Crystal record: Hf3Ti3Cr2N8 (Immm)

This crystal was built from Ti3CrN4 (P4/mmm; itself made from TiN by substitution) by replacing 50% of the Ti by Hf in an ordered pattern.

VASP relaxed the cell in r2SCAN, with PBE PAW potentials (N, Ti_sv, Cr, Hf_pv), a 520 eV cutoff, Gaussian smearing of 0.1 eV. A copy was also relaxed with PBEsol (VASP).

Computing times, on virtual CPUs of a shared Intel Xeon server
Method | k-points | One run
r2SCAN (VASP) | 7×7×7 | 19 min on 16 CPUs
PBEsol (VASP) | 7×7×7 | 3.5 min on 16 CPUs
SCAN (VASP) | 7×7×7 | 17 min on 12 CPUs
One run is the wall time to compute the 16-atom cell from scratch, at fixed geometry with those k-points, plus any analysis of its bands, orbitals and charges, which differs between methods.

r2SCAN tends to overstate a metal's moments. Bulk Hf3Ti3Cr2N8 was computed with parallel spins. At its relaxed geometry under PBEsol, one antiparallel start ends about 415 meV per magnetic atom higher, and no other order was tried. That test may not hold for r2SCAN, which finds much larger moments.

The crystal is orthorhombic (Immm). Its primitive cell in extended XYZ format, in Å:
16
Lattice="-3.0851 3.0851 0 3.0869 3.0869 0 -0.0009 -3.086 -8.6557" pbc="T T T"
N 0.001 3.086 -6.439
N 0 0 -6.438
N -1.543 1.543 -4.269
N 1.543 1.543 -4.386
N 0.001 3.086 -2.218
N 0 0 -2.217
N 1.543 1.543 0
N -1.543 1.543 0
Hf 0 0 0
Hf -1.543 1.543 -6.393
Hf 1.543 1.543 -2.262
Ti 0.001 3.086 0
Ti 1.543 1.543 -6.459
Ti -1.543 1.543 -2.197
Cr 0.001 3.086 -4.335
Cr 0 0 -4.321

At 0 K, the machine-learned potential PET-OMat-S finds no imaginary vibration in a supercell of 64 atoms. Its r2SCAN energy of mixing from Ti3CrN4 and Hf3CrN4 in the P4/mmm structure is +12 meV/atom.

Method | Formation energy (eV/atom) | Spin moment per atom (μB) | Volume per atom (Å³)
r2SCAN | −1.677 | 0.35 | 10.30
PBEsol | −1.591 | 0.30 | 10.03

It has no band gap in r2SCAN, and the states at the Fermi level are mainly Ti d and Cr d.